Sn2ZnSb2 (P3m1)

This crystal was built from Mg2ZnSb2 (P3m1) by replacing Mg by Sn.

The geometry is from PBEsol (VASP, 450 eV cutoff) under symmetry constraints. Values from the hybrid HSE06 (VASP) and the machine-learned potential PET-MAD-S 1.6 follow a separate relaxation.

Computing times, on virtual CPUs of a shared Intel Xeon server
Method | k-points | One run
PBEsol (VASP) | 9×9×5 | 55 s on 1 CPU
SCAN+rVV10 (VASP) | 9×9×5 | 5.2 min on 2 CPUs
HSE06 (VASP) | 8×8×4 | 8.9 min on 16 CPUs
PET-MAD-S 1.6 | n/a | under 1 s on 1 CPU
One run is the wall time to compute the 5-atom cell from scratch, at fixed geometry with those k-points, plus any analysis of its bands, orbitals and charges, which differs between methods. HSE06 (VASP) takes its exact exchange from every second k-point along each axis.

A machine-learned potential finds that this structure, once disturbed, distorts and gains at least 66 meV per atom. PBEsol: This metal's shear constants change too much with the k-mesh or smearing to give. HSE06 tends to make a metal's bands too wide and its moments too large, so a GGA is often nearer to measurement. The density of states is a broadened average over interpolated bands, and can be 20% or more from the value at the Fermi level itself.

The crystal is trigonal (P3m1). Its primitive cell in extended XYZ format, in Å:
5
Lattice="4.2695 0 0 -2.1347 3.6975 0 0 0 8.502" pbc="T T T"
Sn 0 0 8.212
Sn 0 2.465 3.282
Zn 2.135 1.232 6.442
Sb 0 0 5.127
Sb 2.135 1.232 1.451

Method | Formation energy (eV/atom) | Volume per atom (Å³) | Density of states at E_F (states/eV per atom) | Highest phonon at Γ (cm⁻¹)
PBEsol | 0.078 | 26.84 | 0.46 | 130
HSE06 | 0.118 | 27.96 | 0.39 | n/a
PET-MAD-S 1.6 | 0.134 | 29.30 | n/a | 190

It has no band gap in PBEsol, and the states at the Fermi level are mainly Sb p and Sn p. It has none in HSE06 either.

At 0 K, PET-MAD-S 1.6 finds it unstable against strain. In PBEsol it is unstable against its elements.